Relaxed structures: TiCoCu2

Hydrostatic pressure was applied to TiCoCu2. The atoms and the lattice relaxed at each pressure.

TiCoCu2 (P4mm), at 1.5 GPa, relaxed in PBEsol (VASP):
{"group": "P4mm", "cell": {"a": 3.029, "c": 5.233}, "sites": [["Co", "1a", 0, 0, 0.3824], ["Cu", "1a", 0, 0, 0.8932], ["Cu", "1b", 0.5, 0.5, 0.1191], ["Ti", "1b", 0.5, 0.5, 0.6053]]}

TiCoCu2 (P4mm), at 3 GPa, relaxed in PBEsol (VASP):
{"group": "P4mm", "cell": {"a": 3.021, "c": 5.219}, "sites": [["Co", "1a", 0, 0, 0.3822], ["Cu", "1a", 0, 0, 0.8931], ["Cu", "1b", 0.5, 0.5, 0.1191], ["Ti", "1b", 0.5, 0.5, 0.6056]]}

TiCoCu2 (P4mm), at 4.5 GPa, relaxed in PBEsol (VASP):
{"group": "P4mm", "cell": {"a": 3.013, "c": 5.206}, "sites": [["Co", "1a", 0, 0, 0.3819], ["Cu", "1a", 0, 0, 0.8931], ["Cu", "1b", 0.5, 0.5, 0.1192], ["Ti", "1b", 0.5, 0.5, 0.6058]]}

TiCoCu2 (P4mm), at 6 GPa, relaxed in PBEsol (VASP):
{"group": "P4mm", "cell": {"a": 3.005, "c": 5.193}, "sites": [["Co", "1a", 0, 0, 0.3817], ["Cu", "1a", 0, 0, 0.893], ["Cu", "1b", 0.5, 0.5, 0.1192], ["Ti", "1b", 0.5, 0.5, 0.606]]}
